Relaxed structures: Sr2RuNbO6

A uniaxial stress strained Sr2RuNbO6 along [010]. Positive strain is tensile. Indices refer to the conventional cell of the ordered crystal (C2/m). The atoms and the rest of the lattice relaxed, so that the only stress is the imposed one.

Sr2RuNbO6 (C2/m), -2% uniaxial strain along [010], spin-polarized, relaxed in PBEsol (VASP):
{"group": "C2/m", "cell": {"a": 9.731, "b": 5.467, "c": 5.676, "beta": 125.68}, "sites": [["Nb", "2c", 0, 0, 0.5], ["O", "4i", 0.2487, 0, 0.7935], ["O", "8j", 0.0227, 0.2503, 0.2756], ["Ru", "2b", 0, 0.5, 0], ["Sr", "4i", 0.2474, 0, 0.2476]]}

Sr2RuNbO6 (C2/m), -1% uniaxial strain along [010], spin-polarized, relaxed in PBEsol (VASP):
{"group": "C2/m", "cell": {"a": 9.706, "b": 5.523, "c": 5.646, "beta": 125.56}, "sites": [["Nb", "2c", 0, 0, 0.5], ["O", "4i", 0.2487, 0, 0.7055], ["O", "8j", 0.022, 0.2497, 0.7697], ["Ru", "2b", 0, 0.5, 0], ["Sr", "4i", 0.2484, 0, 0.2474]]}

Sr2RuNbO6 (C2/m), +1% uniaxial strain along [010], spin-polarized, relaxed in PBEsol (VASP):
{"group": "C2/m", "cell": {"a": 9.657, "b": 5.635, "c": 5.588, "beta": 125.31}, "sites": [["Nb", "2c", 0, 0, 0.5], ["O", "4i", 0.2486, 0, 0.7091], ["O", "8j", 0.0204, 0.2483, 0.7693], ["Ru", "2b", 0, 0.5, 0], ["Sr", "4i", 0.2498, 0.5, 0.7523]]}

Sr2RuNbO6 (C2/m), +2% uniaxial strain along [010], spin-polarized, relaxed in PBEsol (VASP):
{"group": "C2/m", "cell": {"a": 9.634, "b": 5.69, "c": 5.559, "beta": 125.18}, "sites": [["Nb", "2c", 0, 0, 0.5], ["O", "4i", 0.2487, 0, 0.7111], ["O", "8j", 0.0196, 0.2476, 0.7691], ["Ru", "2b", 0, 0.5, 0], ["Sr", "4i", 0.2489, 0.5, 0.7521]]}

Sr2RuNbO6 (C2/m), +2% uniaxial strain along [010], other dimensions held, spin-polarized, relaxed in PBEsol (VASP):
{"group": "C2/m", "cell": {"a": 9.682, "b": 5.69, "c": 5.617, "beta": 125.43}, "sites": [["Nb", "2c", 0, 0, 0.5], ["O", "4i", 0.2485, 0, 0.7108], ["O", "8j", 0.0196, 0.2479, 0.7684], ["Ru", "2b", 0, 0.5, 0], ["Sr", "4i", 0.2495, 0.5, 0.7519]]}
